Relaxed structures: Mg3Cd3Zn2O8

Biaxial strain was applied to Mg3Cd3Zn2O8 in the (001) plane. Positive strain is tensile. Indices refer to the conventional cell of the ordered crystal (Pmm2). The atoms and the rest of the lattice relaxed, so that the only stress is the imposed one.

Mg3Cd3Zn2O8 (Pmm2), -3% biaxial strain in the (001) plane, relaxed in r2SCAN (VASP):
{"group": "Pmm2", "cell": {"a": 3.011, "b": 8.614, "c": 6.515}, "sites": [["Cd", "1b", 0, 0.5, 0.0046], ["Cd", "2h", 0.5, 0.2476, 0.747], ["Mg", "1b", 0, 0.5, 0.485], ["Mg", "2h", 0.5, 0.2432, 0.2567], ["O", "1c", 0.5, 0, 0.2578], ["O", "1c", 0.5, 0, 0.7459], ["O", "1d", 0.5, 0.5, 0.2698], ["O", "1d", 0.5, 0.5, 0.7162], ["O", "2g", 0, 0.2364, 0.0314], ["O", "2g", 0, 0.2496, 0.4718], ["Zn", "1a", 0, 0, 0.0168], ["Zn", "1a", 0, 0, 0.4902]]}

Mg3Cd3Zn2O8 (Pmm2), -3% biaxial strain in the (001) plane, relaxed in PBE (VASP):
{"group": "Pmm2", "cell": {"a": 3.051, "b": 8.724, "c": 6.592}, "sites": [["Cd", "1b", 0, 0.5, 0.0055], ["Cd", "2h", 0.5, 0.2475, 0.7469], ["Mg", "1b", 0, 0.5, 0.4856], ["Mg", "2h", 0.5, 0.2429, 0.2568], ["O", "1c", 0.5, 0, 0.2576], ["O", "1c", 0.5, 0, 0.7446], ["O", "1d", 0.5, 0.5, 0.2702], ["O", "1d", 0.5, 0.5, 0.7164], ["O", "2g", 0, 0.2364, 0.0315], ["O", "2g", 0, 0.2501, 0.4716], ["Zn", "1a", 0, 0, 0.0162], ["Zn", "1a", 0, 0, 0.4906]]}

Mg3Cd3Zn2O8 (Pmm2), -1.5% biaxial strain in the (001) plane, relaxed in r2SCAN (VASP):
{"group": "Pmm2", "cell": {"a": 3.057, "b": 8.747, "c": 6.425}, "sites": [["Cd", "1b", 0, 0.5, 0.0043], ["Cd", "2h", 0.5, 0.2474, 0.7472], ["Mg", "1b", 0, 0.5, 0.4859], ["Mg", "2h", 0.5, 0.242, 0.2563], ["O", "1c", 0.5, 0, 0.2589], ["O", "1c", 0.5, 0, 0.7455], ["O", "1d", 0.5, 0.5, 0.2692], ["O", "1d", 0.5, 0.5, 0.7189], ["O", "2g", 0, 0.2353, 0.0302], ["O", "2g", 0, 0.2503, 0.4725], ["Zn", "1a", 0, 0, 0.0139], ["Zn", "1a", 0, 0, 0.4908]]}

Mg3Cd3Zn2O8 (Pmm2), -1.5% biaxial strain in the (001) plane, relaxed in PBE (VASP):
{"group": "Pmm2", "cell": {"a": 3.099, "b": 8.858, "c": 6.5}, "sites": [["Cd", "1b", 0, 0.5, 0.0047], ["Cd", "2h", 0.5, 0.2472, 0.747], ["Mg", "1b", 0, 0.5, 0.4861], ["Mg", "2h", 0.5, 0.2419, 0.2565], ["O", "1c", 0.5, 0, 0.2594], ["O", "1c", 0.5, 0, 0.7422], ["O", "1d", 0.5, 0.5, 0.2687], ["O", "1d", 0.5, 0.5, 0.7193], ["O", "2g", 0, 0.2347, 0.0302], ["O", "2g", 0, 0.2517, 0.4721], ["Zn", "1a", 0, 0, 0.0155], ["Zn", "1a", 0, 0, 0.4926]]}

Mg3Cd3Zn2O8 (Pmm2), +1.5% biaxial strain in the (001) plane, relaxed in r2SCAN (VASP):
{"group": "Pmm2", "cell": {"a": 3.15, "b": 9.013, "c": 6.272}, "sites": [["Cd", "1b", 0, 0.5, 0.0033], ["Cd", "2h", 0.5, 0.2469, 0.7477], ["Mg", "1b", 0, 0.5, 0.4868], ["Mg", "2h", 0.5, 0.2394, 0.2558], ["O", "1c", 0.5, 0, 0.2611], ["O", "1c", 0.5, 0, 0.7432], ["O", "1d", 0.5, 0.5, 0.2669], ["O", "1d", 0.5, 0.5, 0.7229], ["O", "2g", 0, 0.2324, 0.0278], ["O", "2g", 0, 0.252, 0.4739], ["Zn", "1a", 0, 0, 0.0113], ["Zn", "1a", 0, 0, 0.494]]}

Mg3Cd3Zn2O8 (Pmm2), +1.5% biaxial strain in the (001) plane, relaxed in PBE (VASP):
{"group": "Pmm2", "cell": {"a": 3.193, "b": 9.128, "c": 6.344}, "sites": [["Cd", "1b", 0, 0.5, 0.0033], ["Cd", "2h", 0.5, 0.2467, 0.7472], ["Mg", "1b", 0, 0.5, 0.4865], ["Mg", "2h", 0.5, 0.239, 0.2561], ["O", "1c", 0.5, 0, 0.2638], ["O", "1c", 0.5, 0, 0.7403], ["O", "1d", 0.5, 0.5, 0.2654], ["O", "1d", 0.5, 0.5, 0.7238], ["O", "2g", 0, 0.2305, 0.0278], ["O", "2g", 0, 0.2547, 0.4735], ["Zn", "1a", 0, 0, 0.0121], ["Zn", "1a", 0, 0, 0.4955]]}

Mg3Cd3Zn2O8 (Pmm2), +3% biaxial strain in the (001) plane, relaxed in r2SCAN (VASP):
{"group": "Pmm2", "cell": {"a": 3.197, "b": 9.147, "c": 6.207}, "sites": [["Cd", "1b", 0, 0.5, 0.0024], ["Cd", "2h", 0.5, 0.2467, 0.7476], ["Mg", "1b", 0, 0.5, 0.4865], ["Mg", "2h", 0.5, 0.2375, 0.2554], ["O", "1c", 0.5, 0, 0.2631], ["O", "1c", 0.5, 0, 0.7425], ["O", "1d", 0.5, 0.5, 0.2649], ["O", "1d", 0.5, 0.5, 0.7244], ["O", "2g", 0, 0.2301, 0.0263], ["O", "2g", 0, 0.2531, 0.4746], ["Zn", "1a", 0, 0, 0.0107], ["Zn", "1a", 0, 0, 0.4974]]}

Mg3Cd3Zn2O8 (Pmm2), +3% biaxial strain in the (001) plane, relaxed in PBE (VASP):
{"group": "Pmm2", "cell": {"a": 3.24, "b": 9.263, "c": 6.279}, "sites": [["Cd", "1b", 0, 0.5, 0.0028], ["Cd", "2h", 0.5, 0.2466, 0.7473], ["Mg", "1b", 0, 0.5, 0.4865], ["Mg", "2h", 0.5, 0.237, 0.2559], ["O", "1c", 0.5, 0, 0.2663], ["O", "1c", 0.5, 0, 0.7398], ["O", "1d", 0.5, 0.5, 0.2636], ["O", "1d", 0.5, 0.5, 0.7259], ["O", "2g", 0, 0.2277, 0.0267], ["O", "2g", 0, 0.2563, 0.4743], ["Zn", "1a", 0, 0, 0.0098], ["Zn", "1a", 0, 0, 0.4968]]}

Mg3Cd3Zn2O8 (Pmm2), +3% biaxial strain in the (001) plane, other dimensions held, relaxed in r2SCAN (VASP):
{"group": "Pmm2", "cell": {"a": 3.197, "b": 9.147, "c": 6.345}, "sites": [["Cd", "1b", 0, 0.5, 0.0037], ["Cd", "2h", 0.5, 0.2463, 0.7472], ["Mg", "1b", 0, 0.5, 0.4858], ["Mg", "2h", 0.5, 0.2372, 0.2562], ["O", "1c", 0.5, 0, 0.2623], ["O", "1c", 0.5, 0, 0.7381], ["O", "1d", 0.5, 0.5, 0.2651], ["O", "1d", 0.5, 0.5, 0.7253], ["O", "2g", 0, 0.2297, 0.0265], ["O", "2g", 0, 0.2526, 0.4741], ["Zn", "1a", 0, 0, 0.0141], ["Zn", "1a", 0, 0, 0.4976]]}

Mg3Cd3Zn2O8 (Pmm2), +3% biaxial strain in the (001) plane, other dimensions held, relaxed in PBE (VASP):
{"group": "Pmm2", "cell": {"a": 3.24, "b": 9.263, "c": 6.418}, "sites": [["Cd", "1b", 0, 0.5, 0.0026], ["Cd", "2h", 0.5, 0.2454, 0.7471], ["Mg", "1b", 0, 0.5, 0.4858], ["Mg", "2h", 0.5, 0.2387, 0.2574], ["O", "1c", 0.5, 0, 0.2626], ["O", "1c", 0.5, 0, 0.7249], ["O", "1d", 0.5, 0.5, 0.262], ["O", "1d", 0.5, 0.5, 0.727], ["O", "2g", 0, 0.2265, 0.0265], ["O", "2g", 0, 0.2581, 0.4729], ["Zn", "1a", 0, 0, 0.0253], ["Zn", "1a", 0, 0, 0.5018]]}
